Relaxed structures: HfMoCr4

In HfMoCr4, one Hf atom in 4 was replaced by Na, Zr or Ta. All runs used one cell of 24 atoms, in which the atoms and the lattice relaxed.

HfMoCr4 (F-43m), relaxed in r2SCAN+SOC (our DFT code):
{"group": "F-43m", "cell": {"a": 6.907}, "sites": [["Cr", "16e", 0.1244, 0.1244, 0.6244], ["Hf", "4a", 0, 0, 0], ["Mo", "4c", 0.25, 0.25, 0.25]]}

HfMoCr4 (F-43m), relaxed in HISS (our DFT code):
{"group": "F-43m", "cell": {"a": 6.847}, "sites": [["Cr", "16e", 0.124, 0.124, 0.624], ["Hf", "4a", 0, 0, 0], ["Mo", "4c", 0.25, 0.25, 0.25]]}

HfMoCr4 (F-43m), relaxed in HSE06 (our DFT code):
{"group": "F-43m", "cell": {"a": 6.873}, "sites": [["Cr", "16e", 0.1242, 0.1242, 0.6242], ["Hf", "4a", 0, 0, 0], ["Mo", "4c", 0.25, 0.25, 0.25]]}

Na substituting for Hf in HfMoCr4 (F-43m), 1 in 4, relaxed in r2SCAN (our DFT code):
{"group": "P-43m", "cell": {"a": 6.89}, "sites": [["Cr", "4e", 0.3747, 0.3747, 0.6253], ["Cr", "12i", 0.1228, 0.1228, 0.6268], ["Hf", "3c", 0, 0.5, 0.5], ["Mo", "4e", 0.2469, 0.2469, 0.2469], ["Na", "1a", 0, 0, 0]]}

Na substituting for Hf in HfMoCr4 (F-43m), 1 in 4, relaxed in PBEsol (our DFT code):
{"group": "P-43m", "cell": {"a": 6.85}, "sites": [["Cr", "4e", 0.3749, 0.3749, 0.6251], ["Cr", "12i", 0.1231, 0.1231, 0.6267], ["Hf", "3c", 0, 0.5, 0.5], ["Mo", "4e", 0.2473, 0.2473, 0.2473], ["Na", "1a", 0, 0, 0]]}

Na substituting for Hf in HfMoCr4 (F-43m), 1 in 4, relaxed in BEEF-vdW (VASP):
{"group": "P-43m", "cell": {"a": 6.935}, "sites": [["Cr", "4e", 0.3748, 0.3748, 0.6252], ["Cr", "12i", 0.1231, 0.1231, 0.6265], ["Hf", "3c", 0, 0.5, 0.5], ["Mo", "4e", 0.2475, 0.2475, 0.2475], ["Na", "1a", 0, 0, 0]]}

Na substituting for Hf in HfMoCr4 (F-43m), 1 in 4, relaxed in r2SCAN+SOC (our DFT code):
{"group": "P-43m", "cell": {"a": 6.889}, "sites": [["Cr", "4e", 0.3747, 0.3747, 0.6253], ["Cr", "12i", 0.1229, 0.1229, 0.6268], ["Hf", "3c", 0, 0.5, 0.5], ["Mo", "4e", 0.2469, 0.2469, 0.2469], ["Na", "1a", 0, 0, 0]]}

Na substituting for Hf in HfMoCr4 (F-43m), 1 in 4, relaxed in HISS (our DFT code):
{"group": "P-43m", "cell": {"a": 6.826}, "sites": [["Cr", "4e", 0.3734, 0.3734, 0.6266], ["Cr", "12i", 0.1218, 0.1218, 0.6266], ["Hf", "3c", 0, 0.5, 0.5], ["Mo", "4e", 0.2458, 0.2458, 0.2458], ["Na", "1a", 0, 0, 0]]}

Na substituting for Hf in HfMoCr4 (F-43m), 1 in 4, relaxed in HSE06 (our DFT code):
{"group": "P-43m", "cell": {"a": 6.852}, "sites": [["Cr", "4e", 0.374, 0.374, 0.626], ["Cr", "12i", 0.1222, 0.1222, 0.6268], ["Hf", "3c", 0, 0.5, 0.5], ["Mo", "4e", 0.2459, 0.2459, 0.2459], ["Na", "1a", 0, 0, 0]]}

Zr substituting for Hf in HfMoCr4 (F-43m), 1 in 4, relaxed in r2SCAN (our DFT code):
{"group": "P-43m", "cell": {"a": 6.915}, "sites": [["Cr", "4e", 0.3758, 0.3758, 0.6242], ["Cr", "12i", 0.1249, 0.1249, 0.6236], ["Hf", "3c", 0, 0.5, 0.5], ["Mo", "4e", 0.251, 0.251, 0.251], ["Zr", "1a", 0, 0, 0]]}

Zr substituting for Hf in HfMoCr4 (F-43m), 1 in 4, relaxed in PBEsol (our DFT code):
{"group": "P-43m", "cell": {"a": 6.873}, "sites": [["Cr", "4e", 0.3757, 0.3757, 0.6243], ["Cr", "12i", 0.1249, 0.1249, 0.6238], ["Hf", "3c", 0, 0.5, 0.5], ["Mo", "4e", 0.2509, 0.2509, 0.2509], ["Zr", "1a", 0, 0, 0]]}

Zr substituting for Hf in HfMoCr4 (F-43m), 1 in 4, relaxed in BEEF-vdW (VASP):
{"group": "P-43m", "cell": {"a": 6.956}, "sites": [["Cr", "4e", 0.3757, 0.3757, 0.6243], ["Cr", "12i", 0.1249, 0.1249, 0.6238], ["Hf", "3c", 0, 0.5, 0.5], ["Mo", "4e", 0.251, 0.251, 0.251], ["Zr", "1a", 0, 0, 0]]}

Zr substituting for Hf in HfMoCr4 (F-43m), 1 in 4, relaxed in r2SCAN+SOC (our DFT code):
{"group": "P-43m", "cell": {"a": 6.914}, "sites": [["Cr", "4e", 0.3758, 0.3758, 0.6242], ["Cr", "12i", 0.1249, 0.1249, 0.6236], ["Hf", "3c", 0, 0.5, 0.5], ["Mo", "4e", 0.251, 0.251, 0.251], ["Zr", "1a", 0, 0, 0]]}

Zr substituting for Hf in HfMoCr4 (F-43m), 1 in 4, relaxed in HISS (our DFT code):
{"group": "P-43m", "cell": {"a": 6.852}, "sites": [["Cr", "4e", 0.3764, 0.3764, 0.6236], ["Cr", "12i", 0.1245, 0.1245, 0.6233], ["Hf", "3c", 0, 0.5, 0.5], ["Mo", "4e", 0.2511, 0.2511, 0.2511], ["Zr", "1a", 0, 0, 0]]}

Zr substituting for Hf in HfMoCr4 (F-43m), 1 in 4, relaxed in HSE06 (our DFT code):
{"group": "P-43m", "cell": {"a": 6.878}, "sites": [["Cr", "4e", 0.3761, 0.3761, 0.6239], ["Cr", "12i", 0.1246, 0.1246, 0.6236], ["Hf", "3c", 0, 0.5, 0.5], ["Mo", "4e", 0.251, 0.251, 0.251], ["Zr", "1a", 0, 0, 0]]}

Ta substituting for Hf in HfMoCr4 (F-43m), 1 in 4, relaxed in r2SCAN (our DFT code):
{"group": "P-43m", "cell": {"a": 6.889}, "sites": [["Cr", "4e", 0.375, 0.375, 0.625], ["Cr", "12i", 0.1235, 0.1235, 0.6258], ["Hf", "3c", 0, 0.5, 0.5], ["Mo", "4e", 0.2492, 0.2492, 0.2492], ["Ta", "1a", 0, 0, 0]]}

Ta substituting for Hf in HfMoCr4 (F-43m), 1 in 4, relaxed in PBEsol (our DFT code):
{"group": "P-43m", "cell": {"a": 6.849}, "sites": [["Cr", "4e", 0.375, 0.375, 0.625], ["Cr", "12i", 0.1236, 0.1236, 0.6259], ["Hf", "3c", 0, 0.5, 0.5], ["Mo", "4e", 0.249, 0.249, 0.249], ["Ta", "1a", 0, 0, 0]]}

Ta substituting for Hf in HfMoCr4 (F-43m), 1 in 4, relaxed in BEEF-vdW (VASP):
{"group": "P-43m", "cell": {"a": 6.93}, "sites": [["Cr", "4e", 0.3749, 0.3749, 0.6251], ["Cr", "12i", 0.1236, 0.1236, 0.6259], ["Hf", "3c", 0, 0.5, 0.5], ["Mo", "4e", 0.249, 0.249, 0.249], ["Ta", "1a", 0, 0, 0]]}

Ta substituting for Hf in HfMoCr4 (F-43m), 1 in 4, relaxed in r2SCAN+SOC (our DFT code):
{"group": "P-43m", "cell": {"a": 6.888}, "sites": [["Cr", "4e", 0.375, 0.375, 0.625], ["Cr", "12i", 0.1236, 0.1236, 0.6258], ["Hf", "3c", 0, 0.5, 0.5], ["Mo", "4e", 0.2492, 0.2492, 0.2492], ["Ta", "1a", 0, 0, 0]]}

Ta substituting for Hf in HfMoCr4 (F-43m), 1 in 4, relaxed in HISS (our DFT code):
{"group": "P-43m", "cell": {"a": 6.827}, "sites": [["Cr", "4e", 0.3756, 0.3756, 0.6244], ["Cr", "12i", 0.1233, 0.1233, 0.625], ["Hf", "3c", 0, 0.5, 0.5], ["Mo", "4e", 0.25, 0.25, 0.25], ["Ta", "1a", 0, 0, 0]]}

Ta substituting for Hf in HfMoCr4 (F-43m), 1 in 4, relaxed in HSE06 (our DFT code):
{"group": "P-43m", "cell": {"a": 6.853}, "sites": [["Cr", "4e", 0.3752, 0.3752, 0.6248], ["Cr", "12i", 0.1234, 0.1234, 0.6253], ["Hf", "3c", 0, 0.5, 0.5], ["Mo", "4e", 0.2496, 0.2496, 0.2496], ["Ta", "1a", 0, 0, 0]]}
